Relaxed structures: ZrNb2Si2C5

The Si and Zr atoms of ZrNb2Si2C5 were arranged in different patterns on the sites that they share. All patterns used one cell of 20 atoms with 6 of these sites, and the atoms and the lattice relaxed.

ZrNb2Si2C5 (P3m1), P3m1 order with 20% unlike pairs, relaxed in r2SCAN (VASP):
{"group": "P3m1", "cell": {"a": 3.289, "c": 13.933}, "sites": [["C", "1a", 0, 0, 0.2252], ["C", "1a", 0, 0, 0.8708], ["C", "1b", "1/3", "2/3", 0.6608], ["C", "1c", "2/3", "1/3", 0.0478], ["C", "1c", "2/3", "1/3", 0.4537], ["Nb", "1b", "1/3", "2/3", 0.8077], ["Nb", "1c", "2/3", "1/3", 0.6016], ["Si", "1a", 0, 0, 0.0075], ["Si", "1c", "2/3", "1/3", 0.1863], ["Zr", "1a", 0, 0, 0.3886]]}

ZrNb2Si2C5 (P3m1), P3m1 order with 20% unlike pairs, relaxed in PBEsol (VASP):
{"group": "P3m1", "cell": {"a": 3.269, "c": 13.893}, "sites": [["C", "1a", 0, 0, 0.5459], ["C", "1a", 0, 0, 0.9521], ["C", "1b", "1/3", "2/3", 0.1294], ["C", "1b", "1/3", "2/3", 0.7747], ["C", "1c", "2/3", "1/3", 0.3394], ["Nb", "1a", 0, 0, 0.3989], ["Nb", "1c", "2/3", "1/3", 0.1928], ["Si", "1a", 0, 0, 0.8131], ["Si", "1b", "1/3", "2/3", 0.992], ["Zr", "1b", "1/3", "2/3", 0.6119]]}

ZrNb2Si2C5 (P3m1), P3m1 order with 40% unlike pairs, relaxed in r2SCAN (VASP):
{"group": "P3m1", "cell": {"a": 3.298, "c": 13.881}, "sites": [["C", "1a", 0, 0, 0.0395], ["C", "1a", 0, 0, 0.4373], ["C", "1b", "1/3", "2/3", 0.2657], ["C", "1b", "1/3", "2/3", 0.8617], ["C", "1c", "2/3", "1/3", 0.6488], ["Nb", "1a", 0, 0, 0.5943], ["Nb", "1c", "2/3", "1/3", 0.7994], ["Si", "1b", "1/3", "2/3", 0.0003], ["Si", "1b", "1/3", "2/3", 0.3999], ["Zr", "1a", 0, 0, 0.2032]]}

ZrNb2Si2C5 (P3m1), P3m1 order with 40% unlike pairs, relaxed in PBEsol (VASP):
{"group": "P3m1", "cell": {"a": 3.278, "c": 13.846}, "sites": [["C", "1a", 0, 0, 0.0393], ["C", "1a", 0, 0, 0.4378], ["C", "1b", "1/3", "2/3", 0.6488], ["C", "1c", "2/3", "1/3", 0.2658], ["C", "1c", "2/3", "1/3", 0.8615], ["Nb", "1a", 0, 0, 0.5938], ["Nb", "1b", "1/3", "2/3", 0.799], ["Si", "1c", "2/3", "1/3", 0.0008], ["Si", "1c", "2/3", "1/3", 0.4007], ["Zr", "1a", 0, 0, 0.2024]]}

ZrNb2Si2C5 (P3m1), P3m1 order with 30% unlike pairs, relaxed in PBEsol (VASP):
{"group": "P3m1", "cell": {"a": 3.283, "c": 27.631}, "sites": [["C", "1a", 0, 0, 0.2829], ["C", "1a", 0, 0, 0.459], ["C", "1a", 0, 0, 0.7828], ["C", "1a", 0, 0, 0.9824], ["C", "1b", "1/3", "2/3", 0.0715], ["C", "1b", "1/3", "2/3", 0.3716], ["C", "1b", "1/3", "2/3", 0.5728], ["C", "1b", "1/3", "2/3", 0.869], ["C", "1c", "2/3", "1/3", 0.1778], ["C", "1c", "2/3", "1/3", 0.677], ["Nb", "1a", 0, 0, 0.2054], ["Nb", "1a", 0, 0, 0.7044], ["Nb", "1c", "2/3", "1/3", 0.1026], ["Nb", "1c", "2/3", "1/3", 0.6007], ["Si", "1a", 0, 0, 0.3923], ["Si", "1b", "1/3", "2/3", 0.0016], ["Si", "1b", "1/3", "2/3", 0.302], ["Si", "1b", "1/3", "2/3", 0.8014], ["Zr", "1a", 0, 0, 0.9006], ["Zr", "1b", "1/3", "2/3", 0.4922]]}

ZrNb2Si2C5 (P3m1), P3m1 order with 10% unlike pairs, relaxed in r2SCAN (VASP):
{"group": "P3m1", "cell": {"a": 3.294, "c": 27.842}, "sites": [["C", "1a", 0, 0, 0.2933], ["C", "1a", 0, 0, 0.4714], ["C", "1a", 0, 0, 0.7717], ["C", "1a", 0, 0, 0.9688], ["C", "1b", "1/3", "2/3", 0.0837], ["C", "1b", "1/3", "2/3", 0.3819], ["C", "1b", "1/3", "2/3", 0.5604], ["C", "1b", "1/3", "2/3", 0.858], ["C", "1c", "2/3", "1/3", 0.1881], ["C", "1c", "2/3", "1/3", 0.6669], ["Nb", "1a", 0, 0, 0.2154], ["Nb", "1a", 0, 0, 0.6945], ["Nb", "1c", "2/3", "1/3", 0.1115], ["Nb", "1c", "2/3", "1/3", 0.5918], ["Si", "1a", 0, 0, 0.4027], ["Si", "1b", "1/3", "2/3", 0.3129], ["Si", "1b", "1/3", "2/3", 0.4925], ["Si", "1b", "1/3", "2/3", 0.7917], ["Zr", "1a", 0, 0, 0.8901], ["Zr", "1b", "1/3", "2/3", 0.0024]]}

ZrNb2Si2C5 (P3m1), P3m1 order with 10% unlike pairs, relaxed in PBEsol (VASP):
{"group": "P3m1", "cell": {"a": 3.275, "c": 27.743}, "sites": [["C", "1a", 0, 0, 0.293], ["C", "1a", 0, 0, 0.4713], ["C", "1a", 0, 0, 0.7717], ["C", "1a", 0, 0, 0.9692], ["C", "1b", "1/3", "2/3", 0.0839], ["C", "1b", "1/3", "2/3", 0.3817], ["C", "1b", "1/3", "2/3", 0.5606], ["C", "1b", "1/3", "2/3", 0.8582], ["C", "1c", "2/3", "1/3", 0.1878], ["C", "1c", "2/3", "1/3", 0.667], ["Nb", "1a", 0, 0, 0.2154], ["Nb", "1a", 0, 0, 0.6947], ["Nb", "1c", "2/3", "1/3", 0.1116], ["Nb", "1c", "2/3", "1/3", 0.592], ["Si", "1a", 0, 0, 0.4023], ["Si", "1b", "1/3", "2/3", 0.3123], ["Si", "1b", "1/3", "2/3", 0.4922], ["Si", "1b", "1/3", "2/3", 0.7915], ["Zr", "1a", 0, 0, 0.8908], ["Zr", "1b", "1/3", "2/3", 0.003]]}
